Computed properties of Mg2CoCuO6 (R3)

This crystal was modelled from Mg2IrCuO6 (R3) by replacing Ir by Co.

Method
Structure relaxed by r2SCAN in the program VASP. Also run on that structure: optPBE-vdW (VASP). Relaxed separately: PBEsol (Quantum ESPRESSO) and the machine-learned potential PET-OMat-S.

Computing times, on virtual CPUs of a shared Intel Xeon server
Method | k-points | One run
r2SCAN (VASP) | 8×8×8 | not given
r2SCAN (GPAW) | 8×8×8 | 25 min on 8 CPUs
PBEsol (Quantum ESPRESSO) | 8×8×8 | not given
optPBE-vdW (VASP) | 8×8×8 | not given
HSE06 (VASP) | 4×4×4 | not given
PET-OMat-S | n/a | under 1 s on 1 CPU
One run is the wall time to compute the 10-atom cell from scratch, at fixed geometry with those k-points, plus any analysis of its bands, orbitals and charges, which differs between methods.

r2SCAN tends to overstate a metal's moments. optPBE-vdW is a nonlocal van der Waals functional whose exchange was fitted to molecular dimers. The density of states is a broadened average over interpolated bands, and can be 20% or more from the value at the Fermi level itself. The spins were started parallel, and another order may lie lower.

Structure
{"space_group": "R3 (No. 146, hexagonal axes)", "abc_angstrom": [4.984, 4.984, 13.239], "angles": [90, 90, 120], "sites": [["O", "9b", 0.0296, 0.6456, 0.2692], ["O", "9b", 0.0399, 0.3347, 0.1073], ["Mg", "3a", 0, 0, 0.2127], ["Mg", "3a", 0, 0, 0.7157], ["Cu", "3a", 0, 0, 0.0053], ["Co", "3a", 0, 0, 0.5107]]}

Properties
Formation energy (eV/atom): r2SCAN gives −1.591
Spin moment per atom (μB): r2SCAN gives 0.40, PBEsol gives 0.10, optPBE-vdW gives 0.15
Volume per atom (Å³): r2SCAN gives 9.49, PET-OMat-S gives 9.78
Bulk modulus (GPa): PET-OMat-S gives 151
Density of states at E_F (states/eV per atom): r2SCAN gives 0.39, PBEsol gives 0.71, optPBE-vdW gives 0.80

It has no band gap in r2SCAN, and the states at the Fermi level are mainly O p and Co d. PBEsol+DMFT in the program w2dynamics has no result, as it moved more charge than its fixed density allows.

Stability
At 0 K, PET-OMat-S finds no imaginary vibration in a supercell of 80 atoms.